Monoclinic Sr2NbSbO7 from first principles

Sr2NbSbO7 was derived from Sr2Nb2O7 (Cmc21) by replacing 50% of the Nb by Sb in an ordered pattern.

r2SCAN: meta-GGA DFT (VASP), gave the structure
HSE06: hybrid DFT (VASP), at the r2SCAN geometry
PBEsol: plane-wave DFT (VASP), relaxed for itself

Computing times, on virtual CPUs of a shared Intel Xeon server
Method | k-points | One run
r2SCAN (VASP) | 5×4×5 | 3.5 min on 16 CPUs
PBEsol (VASP) | 5×4×5 | 4.7 min on 6 CPUs
LAK (VASP) | 5×4×5 | 15 min on 6 CPUs
PBEsol0 (VASP) | 3×2×3 | 27 min on 16 CPUs
HSE06 (VASP) | 3×2×3 | 26 min on 16 CPUs
One run is the wall time to compute the 22-atom cell from scratch, at fixed geometry with those k-points, plus any analysis of its bands, orbitals and charges, which differs between methods.

Spin-orbit coupling is left out of the properties listed below, though the crystal holds Sb.

data_Sr2NbSbO7
_symmetry_space_group_name_H-M 'Cm'
_symmetry_Int_Tables_number 8
_cell_length_a 27.319
_cell_length_b 3.97
_cell_length_c 5.684
_cell_angle_alpha 90
_cell_angle_beta 90.03
_cell_angle_gamma 90
loop_
_atom_site_label
_atom_site_fract_x
_atom_site_fract_y
_atom_site_fract_z
O1 0.9519 0 0.0046
O2 0.0442 0 0.5042
O3 0.8547 0 0.5032
O4 0.1502 0 0.0056
O5 0.7067 0 0.7734
O6 0.2936 0 0.2696
O7 0.7049 0 0.2497
O8 0.2953 0 0.7522
O9 0.5982 0 0.7634
O10 0.3991 0 0.2588
O11 0.5962 0 0.2376
O12 0.401 0 0.7414
O13 0.4995 0 0.7537
O14 0.4976 0 0.2643
Sr1 0.9478 0 0.5047
Sr2 0.0561 0 0.0018
Sr3 0.7874 0 0.0112
Sr4 0.2149 0 0.512
Nb1 0.6601 0 0.008
Sb1 0.3427 0 0.5071
Sb2 0.5532 0 0.5045
Nb2 0.4447 0 0.0054

Property | Method and value
Band gap (eV) | r2SCAN gives 2.79, HSE06 gives 3.88, PBEsol gives 2.26
Formation energy (eV/atom) | r2SCAN gives −2.780, PBEsol gives −2.606
Volume per atom (Å³) | r2SCAN gives 14.01, PBEsol gives 13.93

In r2SCAN the gap is nearly direct; the valence edge is mainly O p.

At 0 K, the machine-learned potential SevenNet-l3i5 finds no imaginary vibration at the zone centre.